Relaxed structures: InGa2AsSb2

Films of InGa2AsSb2 with (11-20) faces were cut to different thicknesses. Each has the bulk's composition, and bare surfaces. Indices refer to the conventional cell of the ordered crystal (P3m1). The in-plane lattice was held at the bulk's, and all atoms relaxed.

InGa2AsSb2 (P3m1), relaxed in PBE (VASP):
{"group": "P3m1", "cell": {"a": 4.389, "c": 10.802}, "sites": [["As", "1a", 0, 0, 0.9154], ["Ga", "1a", 0, 0, 0.6843], ["Ga", "1b", "1/3", "2/3", 0.9817], ["In", "1c", "2/3", "1/3", 0.337], ["Sb", "1b", "1/3", "2/3", 0.2308], ["Sb", "1c", "2/3", "1/3", 0.6007]]}

The (11-20) surface of InGa2AsSb2 (P3m1), 4.4 Å film, relaxed in PBE (VASP):
12
Lattice="10.802 0 0 0 7.6025 0 0 0 15.1947" pbc="T T F"
Sb 8.412 3.694 6.011
Sb 4.482 0.973 6.171
As 1.028 6.157 6.51
In 7.106 1.471 7.241
Ga 10.762 4.035 7.263
Ga 3.318 6.478 7.377
Ga 3.318 2.676 7.818
Ga 10.762 0.234 7.932
In 7.106 5.272 7.954
As 1.028 2.356 8.685
Sb 4.482 4.774 9.024
Sb 8.412 7.495 9.184

The (11-20) surface of InGa2AsSb2 (P3m1), 6.6 Å film, relaxed in PBE (VASP):
18
Lattice="10.802 0 0 0 7.6025 0 0 0 17.3893" pbc="T T F"
Sb 8.339 3.92 6.042
Sb 4.224 1.297 6.23
As 0.906 6.278 6.487
In 7.046 1.491 6.76
Ga 0.021 3.995 7.045
Ga 3.312 6.506 6.989
As 0.994 2.338 8.695
Ga 3.544 2.269 8.695
Sb 4.542 4.822 8.695
In 7.469 4.761 8.695
Ga 0.296 7.391 8.695
Sb 8.373 7.471 8.695
Ga 0.021 3.995 10.344
Ga 3.312 6.506 10.4
In 7.046 1.491 10.629
As 0.906 6.278 10.902
Sb 4.224 1.297 11.159
Sb 8.339 3.92 11.347

The (11-20) surface of InGa2AsSb2 (P3m1), 8.8 Å film, relaxed in PBE (VASP):
24
Lattice="10.802 0 0 0 7.6025 0 0 0 19.584" pbc="T T F"
Sb 8.394 3.873 5.92
Sb 4.239 1.286 6.186
As 0.862 6.297 6.574
In 7.037 1.552 6.844
Ga 3.25 6.573 7.097
Ga 10.776 4.019 7.177
In 7.325 4.906 8.388
Ga 3.52 2.381 8.557
Ga 0.227 7.494 8.696
As 0.996 2.393 8.789
Sb 4.46 4.913 8.769
Sb 8.325 7.531 8.774
Sb 4.46 1.112 10.815
Sb 8.325 3.729 10.81
As 0.996 6.195 10.795
Ga 0.227 3.692 10.888
Ga 3.52 6.182 11.027
In 7.325 1.105 11.196
Ga 10.776 0.218 12.407
Ga 3.25 2.772 12.487
In 7.037 5.353 12.74
As 0.862 2.495 13.01
Sb 4.239 5.088 13.398
Sb 8.394 0.071 13.664
